Computed properties of Nb4TeSe3S4 (Pm)

Nb4TeSe3S4 was derived from NbSe2 (R3m) by making a 2 + 2 superlattice of Se and S (0001) planes, then replacing 25% of the Se by Te in an ordered pattern.

Method
rVV10: plane-wave DFT (our DFT code), gave the structure
HSE06+D3(BJ): hybrid DFT (our DFT code), at the rVV10 geometry
SCAN+rVV10: meta-GGA DFT (VASP), at the rVV10 geometry

Computing times, on virtual CPUs of a shared AMD EPYC server
Method | k-points | One run
rVV10 (our DFT code) | 9×5×3 | 75 s on 1 CPU
r2SCAN+D3(BJ) (GPAW) | 9×5×3 | not given
SCAN+rVV10 (VASP) | 9×5×3 | not given
HSE06+D3(BJ) (our DFT code) | 9×5×3 | 1.8 min on 8 CPUs
One run is the wall time to compute the 12-atom cell from scratch, at fixed geometry with those k-points, plus any analysis of its bands, orbitals and charges, which differs between methods.

The formation energy's elemental references include the S8 molecule. HSE06+D3(BJ) tends to make a metal's bands too wide and its moments too large, so a GGA is often nearer to measurement. SCAN+rVV10 is the meta-GGA SCAN with nonlocal correlation for dispersion forces. The density of states is a broadened average over interpolated bands, and can be 20% or more from the value at the Fermi level itself. The geometry comes from the rVV10 functional, which tends to make lattice constants too large, by up to about 3%.

Structure
The crystal is monoclinic (Pm). Its primitive cell in extended XYZ format, in Å:
12
Lattice="-3.4243 0 0 0 6 0.0142 0 -2.0295 -12.8163" pbc="T T T"
S 0 3.979 -8.008
S -1.712 0.998 -8.042
S 0 3.973 -4.942
S -1.712 0.991 -4.905
Te -1.712 4.98 -1.951
Se 0 1.991 -1.589
Se 0 -0.045 -11.021
Se -1.712 2.985 -10.985
Nb -1.712 -0.973 -6.489
Nb 0 1.955 -6.471
Nb 0 3.943 -12.689
Nb -1.712 1.016 -12.711

Properties
Formation energy (eV/atom): rVV10 gives −0.918
Volume per atom (Å³): rVV10 gives 21.94
Density of states within 0.4 eV of E_F (states/eV per atom): rVV10 gives 0.75, HSE06+D3(BJ) gives 0.55, SCAN+rVV10 gives 0.69

It has no band gap in rVV10, and the states at the Fermi level are mainly Nb d. It has none in HSE06+D3(BJ) either.